Relaxed structures: Au2ClBr

Biaxial strain was applied to Au2ClBr in the (001) plane. Positive strain is tensile. The atoms and the rest of the lattice relaxed, so that the only stress is the imposed one.

Au2ClBr (I41md), -1.2% biaxial strain in the (001) plane, relaxed in PBE (Quantum ESPRESSO):
{"group": "I4_1md", "cell": {"a": 7.232, "c": 9.116}, "sites": [["Au", "8b", 0, 0.2551, 0.1228], ["Br", "4a", 0, 0, 0.2975], ["Cl", "4a", 0, 0, 0.7069]]}

Au2ClBr (I41md), -2.4% biaxial strain in the (001) plane, relaxed in PBE (Quantum ESPRESSO):
{"group": "I4_1md", "cell": {"a": 7.144, "c": 9.22}, "sites": [["Au", "8b", 0, 0.2553, 0.1229], ["Br", "4a", 0, 0, 0.2982], ["Cl", "4a", 0, 0, 0.706]]}

Au2ClBr (I41md), -3.6% biaxial strain in the (001) plane, relaxed in PBE (Quantum ESPRESSO):
{"group": "I4_1md", "cell": {"a": 7.056, "c": 9.337}, "sites": [["Au", "8b", 0, 0.2555, 0.123], ["Br", "4a", 0, 0, 0.2986], ["Cl", "4a", 0, 0, 0.7055]]}

Au2ClBr (I41md), -3.6% biaxial strain in the (001) plane, other dimensions held, relaxed in PBE (Quantum ESPRESSO):
{"group": "I4_1md", "cell": {"a": 7.056, "c": 9.026}, "sites": [["Au", "8b", 0, 0.2554, 0.1229], ["Br", "4a", 0, 0, 0.3045], ["Cl", "4a", 0, 0, 0.6998]]}
